Relaxed structures: AuAg3In

Biaxial strain was applied to AuAg3In in the (0001) plane. Positive strain is tensile. The atoms and the rest of the lattice relaxed, so that the only stress is the imposed one.

AuAg3In (R3m), -3% biaxial strain in the (0001) plane, relaxed in PBEsol (VASP):
{"group": "R3m", "cell": {"a": 2.881, "c": 36.121}, "sites": [["Ag", "3a", 0, 0, 0.4031], ["Ag", "3a", 0, 0, 0.5974], ["Ag", "3a", 0, 0, 0.8006], ["Au", "3a", 0, 0, 0.1989], ["In", "3a", 0, 0, 0.0001]]}

AuAg3In (R3m), -1.5% biaxial strain in the (0001) plane, relaxed in PBEsol (VASP):
{"group": "R3m", "cell": {"a": 2.926, "c": 35.607}, "sites": [["Ag", "3a", 0, 0, 0.1993], ["Ag", "3a", 0, 0, 0.4026], ["Ag", "3a", 0, 0, 0.597], ["Au", "3a", 0, 0, 0.8011], ["In", "3a", 0, 0, 0]]}

AuAg3In (R3m), +1.5% biaxial strain in the (0001) plane, relaxed in PBEsol (VASP):
{"group": "R3m", "cell": {"a": 3.015, "c": 34.615}, "sites": [["Ag", "3a", 0, 0, 0.4028], ["Ag", "3a", 0, 0, 0.5974], ["Ag", "3a", 0, 0, 0.8008], ["Au", "3a", 0, 0, 0.199], ["In", "3a", 0, 0, 0]]}

AuAg3In (R3m), +3% biaxial strain in the (0001) plane, relaxed in PBEsol (VASP):
{"group": "R3m", "cell": {"a": 3.06, "c": 34.115}, "sites": [["Ag", "3a", 0, 0, 0.1991], ["Ag", "3a", 0, 0, 0.4026], ["Ag", "3a", 0, 0, 0.5973], ["Au", "3a", 0, 0, 0.801], ["In", "3a", 0, 0, 0.0001]]}

AuAg3In (R3m), +3% biaxial strain in the (0001) plane, other dimensions held, relaxed in PBEsol (VASP):
{"group": "R3m", "cell": {"a": 3.06, "c": 35.104}, "sites": [["Ag", "3a", 0, 0, 0.1988], ["Ag", "3a", 0, 0, 0.4033], ["Ag", "3a", 0, 0, 0.5966], ["Au", "3a", 0, 0, 0.8012], ["In", "3a", 0, 0, 0.0001]]}
